Relaxed structures: Sn2Si3C5

In Sn2Si3C5, every Sn atom was replaced by Ti or Hf. Each began in the structure of Sn2Si3C5, and the atoms and the lattice relaxed within its symmetry.

Sn2Si3C5 (R3m), unstable to distortion according to a learned potential, relaxed in LDA (SIESTA):
{"group": "R3m", "cell": {"a": 3.064, "c": 47.771}, "sites": [["C", "3a", 0, 0, 0.0989], ["C", "3a", 0, 0, 0.232], ["C", "3a", 0, 0, 0.7146], ["C", "3a", 0, 0, 0.8551], ["C", "3a", 0, 0, 0.8875], ["Si", "3a", 0, 0, 0.06], ["Si", "3a", 0, 0, 0.2724], ["Si", "3a", 0, 0, 0.5082], ["Sn", "3a", 0, 0, 0.4538], ["Sn", "3a", 0, 0, 0.6675]]}

Ti2Si3C5 (R3m), unstable to distortion according to a learned potential, relaxed in LDA (SIESTA):
{"group": "R3m", "cell": {"a": 2.948, "c": 44.36}, "sites": [["C", "3a", 0, 0, 0.0955], ["C", "3a", 0, 0, 0.2398], ["C", "3a", 0, 0, 0.7055], ["C", "3a", 0, 0, 0.8604], ["C", "3a", 0, 0, 0.8946], ["Si", "3a", 0, 0, 0.053], ["Si", "3a", 0, 0, 0.2823], ["Si", "3a", 0, 0, 0.5093], ["Ti", "3a", 0, 0, 0.4492], ["Ti", "3a", 0, 0, 0.6604]]}

Hf2Si3C5 (R3m), unstable to distortion according to a learned potential, relaxed in LDA (SIESTA):
{"group": "R3m", "cell": {"a": 3.028, "c": 45.794}, "sites": [["C", "3a", 0, 0, 0.0941], ["C", "3a", 0, 0, 0.2392], ["C", "3a", 0, 0, 0.7068], ["C", "3a", 0, 0, 0.861], ["C", "3a", 0, 0, 0.8942], ["Hf", "3a", 0, 0, 0.4502], ["Hf", "3a", 0, 0, 0.6598], ["Si", "3a", 0, 0, 0.053], ["Si", "3a", 0, 0, 0.2801], ["Si", "3a", 0, 0, 0.5117]]}

Ti2Si3C5 (R3m), held on the lattice of Sn2Si3C5, relaxed in rev-vdW-DF2 (VASP):
{"group": "R3m", "cell": {"a": 3.093, "c": 48.245}, "sites": [["C", "3a", 0, 0, 0.0927], ["C", "3a", 0, 0, 0.2412], ["C", "3a", 0, 0, 0.7049], ["C", "3a", 0, 0, 0.8635], ["C", "3a", 0, 0, 0.8955], ["Si", "3a", 0, 0, 0.0509], ["Si", "3a", 0, 0, 0.2817], ["Si", "3a", 0, 0, 0.5144], ["Ti", "3a", 0, 0, 0.4451], ["Ti", "3a", 0, 0, 0.6601]]}

Ti2Si3C5 (R3m), held on the lattice of Sn2Si3C5, relaxed in LDA (SIESTA):
{"group": "R3m", "cell": {"a": 3.064, "c": 47.77}, "sites": [["C", "3a", 0, 0, 0.0927], ["C", "3a", 0, 0, 0.2413], ["C", "3a", 0, 0, 0.7044], ["C", "3a", 0, 0, 0.8634], ["C", "3a", 0, 0, 0.896], ["Si", "3a", 0, 0, 0.0508], ["Si", "3a", 0, 0, 0.2822], ["Si", "3a", 0, 0, 0.5143], ["Ti", "3a", 0, 0, 0.445], ["Ti", "3a", 0, 0, 0.66]]}
